Relaxed structures: Na2CdSnO4

In Na2CdSnO4, one O atom in 16 (next to 1 Cd, 3 Na and 2 Sn) was replaced by N, S or Cl. All runs used one cell of 32 atoms, in which the atoms and the lattice relaxed.

Na2CdSnO4 (P2/m), relaxed in HSE06:
{"group": "P2/m", "cell": {"a": 5.733, "b": 3.216, "c": 5.783, "beta": 109.9}, "sites": [["Cd", "1f", 0, 0.5, 0.5], ["Na", "1a", 0, 0, 0], ["Na", "1e", 0.5, 0.5, 0], ["O", "2m", 0.2741, 0, 0.7071], ["O", "2n", 0.2849, 0.5, 0.2855], ["Sn", "1g", 0.5, 0, 0.5]]}

N substituting for O (next to 1 Cd, 3 Na and 2 Sn) in Na2CdSnO4 (P2/m), 1 in 16, spin-polarized, relaxed in r2SCAN:
32
Lattice="3.7911 0 5.445 -5.7312 6.4503 -0.0222 -5.7312 -6.4503 -0.0222" pbc="T T T"
Na -8.602 -1.607 -0.033
Na -2.87 -1.618 -0.011
Na -5.729 0 -0.015
Na -2.856 1.613 -0.011
Na -5.729 3.225 -0.015
N -4.709 -4.838 1.535
O -4.648 -1.588 1.529
O -7.841 0.003 1.531
O -4.644 1.613 1.531
O -4.648 4.813 1.529
O -2.11 -3.228 1.553
O -2.12 -0.004 1.565
O -2.12 3.229 1.565
Sn -3.831 -3.228 2.696
Cd -6.696 -1.605 2.688
Cd -0.965 -1.62 2.71
Sn -9.563 0.002 2.674
Sn -3.835 -0.003 2.692
Cd -6.701 1.613 2.71
Cd -0.981 1.613 2.717
Sn -3.835 3.228 2.692
O -5.565 -3.229 3.842
O -5.53 0.002 3.844
O -5.53 3.223 3.844
O -3 -4.838 3.898
O -3.024 -1.623 3.867
O 0.166 0.004 3.864
O -2.992 1.613 3.86
O -3.024 4.848 3.867
Na -1.98 -3.212 5.418
Na 3.751 -0.013 5.44
Na -4.768 1.613 5.387

N substituting for O (next to 1 Cd, 3 Na and 2 Sn) in Na2CdSnO4 (P2/m), 1 in 16, spin-polarized, relaxed in PBEsol:
32
Lattice="3.7808 0 5.4733 -5.7099 6.4553 -0.0264 -5.7099 -6.4553 -0.0264" pbc="T T T"
Na -8.567 -1.601 -0.037
Na -2.857 -1.626 -0.011
Na -2.845 1.614 -0.011
O -4.638 -1.589 1.531
O -7.806 0.004 1.534
O -4.626 1.614 1.534
O -4.638 4.817 1.531
N -4.719 -4.841 1.561
O -2.096 -3.232 1.56
O -2.099 -0.007 1.567
O -2.099 3.235 1.567
Sn -3.828 -6.444 2.706
Sn -3.828 -3.239 2.706
Cd -6.672 -1.601 2.697
Cd -0.962 -1.627 2.723
Sn -3.817 -0.007 2.698
Cd -6.675 1.614 2.713
Cd -0.961 1.614 2.718
Sn -3.817 3.235 2.698
O -2.984 -4.841 3.921
O -5.565 -3.22 3.872
O -3.01 -1.629 3.88
O -5.511 0.007 3.858
O 0.145 -0.008 3.898
O -2.949 1.614 3.863
O -5.511 3.221 3.858
O -3.01 4.857 3.88
Na -1.96 -3.226 5.443
Na -1.911 -0.003 5.445
Na -4.756 1.614 5.414
Na -1.911 3.231 5.445
Na 3.75 -0.001 5.469

N substituting for O (next to 1 Cd, 3 Na and 2 Sn) in Na2CdSnO4 (P2/m), 1 in 16, spin-polarized, relaxed in HSE06:
32
Lattice="3.7801 0 5.4535 -5.7446 6.4413 -0.0014 -5.7446 -6.4413 -0.0014" pbc="T T T"
Na -5.797 -3.208 0.002
Na -5.748 -0.001 0.011
Na -0.052 -0.012 0.003
Na -5.748 3.222 0.011
N -4.713 -4.831 1.558
O -2.129 -3.223 1.587
O -4.663 -1.586 1.561
O -7.873 0.002 1.586
O -2.144 -0.003 1.6
O -4.661 1.61 1.561
O -2.144 3.223 1.6
O -4.663 4.807 1.561
Sn -3.844 -3.218 2.722
Cd -6.72 -1.606 2.724
Cd -0.975 -1.615 2.726
Sn -9.589 -0.002 2.72
Sn -3.854 -0.002 2.717
Cd -6.726 1.61 2.748
Cd -1.003 1.61 2.741
Sn -3.854 3.222 2.717
O -5.575 -3.23 3.849
O -3.021 -4.831 3.913
O -3.044 -1.619 3.886
O -5.546 0.001 3.858
O 0.17 0.009 3.851
O -3.024 1.61 3.883
O -5.546 3.22 3.858
O -3.044 4.839 3.886
Na -4.787 1.61 5.421
Na -4.844 -1.605 5.451
Na 0.9 -1.616 5.452
Na 0.916 1.61 5.451

S substituting for O (next to 1 Cd, 3 Na and 2 Sn) in Na2CdSnO4 (P2/m), 1 in 16, relaxed in r2SCAN:
32
Lattice="3.7968 0 5.4723 -5.8138 6.5274 0.0286 -5.8138 -6.5274 0.0286" pbc="T T T"
Na -2.964 -1.725 0.023
Na -0.368 -0.238 0.048
Na -5.748 0.027 0.045
Na -5.748 3.236 0.045
Na -6.181 -3.026 0.077
Na -8.778 -1.539 0.052
S -4.875 -4.896 1.215
O -4.724 -1.592 1.595
O -2.18 -0.034 1.618
O -4.701 1.632 1.563
O -2.18 3.298 1.618
O -4.724 4.855 1.595
O -2.138 -3.246 1.687
O -7.951 -0.018 1.716
Sn -3.892 0.018 2.723
Sn -3.892 3.246 2.723
Sn -3.884 -3.186 2.79
Cd -6.785 -1.62 2.822
Cd -0.972 -1.643 2.794
Cd -1.03 1.632 2.807
Sn -3.884 6.449 2.79
Cd -6.829 1.632 2.924
O -3.155 -4.896 3.897
O -5.611 -3.229 3.935
O -3.085 -1.59 3.947
O -5.558 0.018 3.881
O 0.203 -0.034 3.906
O -3.024 1.632 3.907
O -5.558 3.246 3.881
O -3.085 4.853 3.947
Na -4.684 1.632 5.448
Na 0.912 1.632 5.48

S substituting for O (next to 1 Cd, 3 Na and 2 Sn) in Na2CdSnO4 (P2/m), 1 in 16, relaxed in PBEsol:
32
Lattice="3.7934 0 5.494 -5.8014 6.5326 0.0238 -5.8014 -6.5326 0.0238" pbc="T T T"
Na -2.958 -1.728 0.023
Na -8.76 -1.539 0.047
Na -0.339 -0.236 0.035
Na -5.722 0.028 0.029
Na -5.722 3.238 0.029
Na -6.14 -3.03 0.059
S -4.865 -4.899 1.232
O -4.718 -1.596 1.596
O -2.169 -0.035 1.622
O -4.696 1.633 1.563
O -2.169 3.301 1.622
O -4.718 4.862 1.596
O -2.128 -3.25 1.693
O -7.929 -0.017 1.717
Sn -3.886 0.017 2.731
Sn -3.886 3.249 2.731
Sn -3.875 -3.188 2.804
Cd -6.771 -1.624 2.818
Cd -0.969 -1.642 2.794
Cd -1.027 1.633 2.805
Sn -3.875 6.455 2.804
Cd -6.814 1.633 2.916
O -3.137 -4.899 3.918
O -5.611 -3.232 3.947
O -5.561 0.019 3.893
O 0.19 -0.034 3.923
O -3.013 1.633 3.92
O -5.561 3.248 3.893
O -3.075 -1.589 3.964
O -3.075 4.855 3.964
Na -4.674 1.633 5.463
Na 0.918 1.633 5.503

S substituting for O (next to 1 Cd, 3 Na and 2 Sn) in Na2CdSnO4 (P2/m), 1 in 16, relaxed in HSE06:
32
Lattice="3.7861 0 5.4882 -5.8179 6.5197 0.0428 -5.8179 -6.5197 0.0428" pbc="T T T"
Na -2.974 -1.733 0.03
Na -6.209 -3.028 0.103
Na -8.792 -1.526 0.073
Na -0.391 -0.232 0.06
Na -5.745 0.028 0.058
Na -5.745 3.232 0.058
S -4.879 -4.89 1.24
O -4.726 -1.587 1.625
O -2.191 -0.035 1.647
O -4.697 1.63 1.588
O -2.191 3.295 1.647
O -4.726 4.847 1.625
O -2.153 -3.242 1.72
O -7.97 -0.018 1.763
Sn -3.897 0.019 2.745
Sn -3.897 3.241 2.745
Sn -3.892 -3.179 2.814
Cd -0.977 -1.645 2.808
Cd -1.034 1.63 2.815
Sn -3.892 6.439 2.814
Cd -6.795 -1.615 2.851
Cd -6.845 1.63 2.957
O -3.171 -4.89 3.911
O -5.615 -3.223 3.946
O -5.56 0.02 3.892
O 0.203 -0.037 3.903
O -3.032 1.63 3.923
O -5.56 3.239 3.892
O -3.094 -1.591 3.966
O -3.094 4.851 3.966
Na -4.705 1.63 5.477
Na 0.896 1.63 5.499

Cl substituting for O (next to 1 Cd, 3 Na and 2 Sn) in Na2CdSnO4 (P2/m), 1 in 16, relaxed in r2SCAN:
32
Lattice="3.8066 0 5.483 -5.8406 6.5992 0.0368 -5.8406 -6.5992 0.0368" pbc="T T T"
Na -2.999 -1.74 0.021
Na -8.84 -1.564 0.058
Na -0.348 -0.365 0.123
Na -5.85 0.061 0.091
Na -5.85 3.235 0.091
Na -6.189 -2.939 0.159
Cl -4.97 -4.951 1.032
O -4.734 -1.62 1.614
O -2.17 -0.021 1.637
O -4.724 1.648 1.562
O -2.17 3.317 1.637
O -4.734 4.916 1.614
O -2.185 -3.291 1.661
O -8.026 -0.012 1.697
Sn -3.916 0.036 2.732
Sn -3.916 3.26 2.732
Cd -0.979 -1.665 2.811
Cd -6.819 -1.638 2.848
Sn -3.849 -3.151 2.863
Cd -6.877 1.648 2.929
Cd -1.066 1.648 2.871
Sn -3.849 6.447 2.863
O -3.2 -4.951 3.834
O 0.211 0.003 3.842
O -5.63 -3.306 3.879
O -5.608 0.011 3.881
O -3.077 1.648 3.931
O -5.608 3.285 3.881
O -3.087 -1.559 3.995
O -3.087 4.855 3.995
Na -4.739 1.648 5.461
Na 0.927 1.648 5.482

Cl substituting for O (next to 1 Cd, 3 Na and 2 Sn) in Na2CdSnO4 (P2/m), 1 in 16, relaxed in PBEsol:
32
Lattice="3.8007 0 5.5046 -5.8268 6.6012 0.0337 -5.8268 -6.6012 0.0337" pbc="T T T"
Na -2.992 -1.741 0.02
Na -6.151 -2.953 0.138
Na -8.819 -1.563 0.054
Na -0.324 -0.352 0.105
Na -5.824 0.059 0.081
Na -5.824 3.237 0.081
Cl -4.951 -4.953 1.063
O -4.727 -1.624 1.616
O -2.157 -0.02 1.644
O -4.719 1.648 1.566
O -2.157 3.317 1.644
O -4.727 4.921 1.616
O -2.175 -3.295 1.667
O -8.001 -0.01 1.701
Sn -3.909 0.035 2.742
Sn -3.909 3.262 2.742
Cd -0.977 -1.663 2.81
Cd -6.803 -1.642 2.843
Sn -3.841 -3.155 2.874
Cd -6.86 1.648 2.925
Cd -1.067 1.648 2.876
Sn -3.841 6.451 2.874
O -3.18 -4.953 3.859
O -5.628 -3.31 3.891
O -5.612 0.009 3.893
O 0.199 0.006 3.858
O -3.068 1.648 3.948
O -5.612 3.288 3.893
O -3.077 -1.56 4.012
O -3.077 4.857 4.012
Na -4.729 1.648 5.477
Na 0.929 1.648 5.507

Cl substituting for O (next to 1 Cd, 3 Na and 2 Sn) in Na2CdSnO4 (P2/m), 1 in 16, relaxed in HSE06:
32
Lattice="3.7943 0 5.5011 -5.8522 6.5919 0.0582 -5.8522 -6.5919 0.0582" pbc="T T T"
Na -3.017 -1.752 0.033
Na -8.869 -1.548 0.091
Na -0.381 -0.372 0.147
Na -5.864 0.065 0.12
Na -5.864 3.227 0.12
Na -6.233 -2.928 0.206
Cl -4.987 -4.946 1.047
O -4.722 1.646 1.594
O -2.205 -3.284 1.698
O -4.741 -1.614 1.652
O -2.187 -0.022 1.675
O -2.187 3.314 1.675
O -4.741 4.906 1.652
O -8.057 -0.016 1.756
Cd -0.988 -1.668 2.838
Sn -3.927 0.038 2.759
Sn -3.927 3.254 2.759
Sn -3.863 -3.142 2.892
Cd -6.84 -1.632 2.896
Cd -1.075 1.646 2.888
Sn -3.863 6.434 2.892
Cd -6.909 1.646 2.984
O -3.227 -4.946 3.844
O 0.211 0 3.835
O -5.641 -3.3 3.893
O -5.613 0.015 3.898
O -5.613 3.277 3.898
O -3.103 -1.561 4.021
O -3.091 1.646 3.955
O -3.103 4.853 4.021
Na -4.77 1.646 5.5
Na 0.91 1.646 5.504
